Computed properties of LaLuO3 (P3m1)

LaLuO3 was derived from LaScO3 (P3m1; itself made from La2O3 by substitution) by replacing Sc by Lu.

Method
Structure relaxed by PBE in the program Quantum ESPRESSO. Also run on that structure: the hybrid HSE06 (VASP) and LAK (VASP). Relaxed separately: the machine-learned potential SevenNet-0.

Computing times, on virtual CPUs of a shared server
Method | k-points | One run
PBE (Quantum ESPRESSO) | 8×8×5 | 2.7 min on 2 CPUs
LAK (VASP) | 8×8×5 | not given
HSE06 (VASP) | 5×5×3 | not given
SevenNet-0 | n/a | under 1 s on 1 CPU
One run is the wall time to compute the 5-atom cell from scratch, at fixed geometry with those k-points, plus any analysis of its bands, orbitals and charges, which differs between methods.

The HSE06 k-mesh misses a band edge, which was reached by a step of 0.17 eV along the PBE bands. PBE (Quantum ESPRESSO): With a pseudopotential that has Lu's f shell in the core, Lu's bonds to O and F come out up to 2% shorter than in all-electron runs with the same functional, and volumes up to 6% smaller.

Properties
Band gap (eV): PBE gives 4.22, HSE06 gives 5.76, LAK gives 4.78
Formation energy (eV/atom): PBE gives −3.446, SevenNet-0 gives −3.507
Volume per atom (Å³): PBE gives 14.64, SevenNet-0 gives 14.76
Harmonic-mean electron mass (m_e): LAK gives 1.188
Highest TO phonon at Γ (cm⁻¹): SevenNet-0 gives 515

In PBE the gap is indirect; the valence edge is mainly O p; the conduction edge is mainly Lu d, La d and La f.

Stability
At 0 K, PBE in the program VASP finds it unstable against strain.

Structure
data_LaLuO3
_symmetry_space_group_name_H-M 'P3m1'
_symmetry_Int_Tables_number 156
_cell_length_a 3.754
_cell_length_b 3.754
_cell_length_c 5.999
_cell_angle_alpha 90
_cell_angle_beta 90
_cell_angle_gamma 120
loop_
_atom_site_label
_atom_site_fract_x
_atom_site_fract_y
_atom_site_fract_z
O1 0.3333 0.6667 0.3248
O2 0 0 0.6254
O3 0.6667 0.3333 0.9993
Lu1 0 0 0.2725
La1 0.3333 0.6667 0.778

La has 7 O at 2.35 to 2.72 Å; Lu has 7 O at 2.12 to 2.72 Å.